Computed properties of RhCo2Ni9 (P4/mmm)

The starting structure is a calculated one from the Alexandria database (agm005865391).

VASP relaxed the cell in PBEsol, with PBE PAW potentials (Co, Ni, Rh_pv), a 450 eV cutoff, Gaussian smearing of 0.1 eV. That geometry also served for v2-sregTM (VASP). A copy was also relaxed with the machine-learned potential MACE-MPA-0 and r2SCAN (VASP).

Computing times, on virtual CPUs of a shared Intel Xeon server
Method | k-points | One run
PBEsol (VASP) | 9×9×3 | 1.9 min on 8 CPUs
v2-sregTM (VASP) | 9×9×3 | 18 min on 6 CPUs
r2SCAN (VASP) | 9×9×3 | 3.7 min on 16 CPUs
MACE-MPA-0 | n/a | under 1 s on 1 CPU
One run is the wall time to compute the 12-atom cell from scratch, at fixed geometry with those k-points, plus any analysis of its bands, orbitals and charges, which differs between methods.

v2-sregTM is a simplified and regularised form of Tao and Mo's meta-GGA. The density of states is a broadened average over interpolated bands, and can be 20% or more from the value at the Fermi level itself. The spins were started parallel, and another order may lie lower.

Property | PBEsol | MACE-MPA-0 | v2-sregTM | r2SCAN
Formation energy (eV/atom) | 0.025 | 0.021 | n/a | 0.009
Spin moment per atom (μB) | 0.83 | n/a | 0.86 | 0.93
Volume per atom (Å³) | 10.70 | 11.29 | n/a | 10.93
Bulk modulus (GPa) | n/a | 219 | n/a | n/a
Density of states within 0.4 eV of E_F (states/eV per atom) | 1.44 | n/a | 1.24 | 1.09

It has no band gap in PBEsol, and the states at the Fermi level are mainly Ni d and Co d.

At 0 K, MACE-MPA-0 finds no imaginary vibration in a supercell of 48 atoms. In PBEsol it is unstable against its elements.

Tetragonal, P4/mmm (No. 123), with a = 3.501 Å, c = 10.475 Å
Co 2g (0, 0, 0.3364)
Ni 1c (1/2, 1/2, 0), 2e (0, 1/2, 1/2), 2h (1/2, 1/2, 0.3369), 4i (0, 1/2, 0.1744)
Rh 1a (0, 0, 0)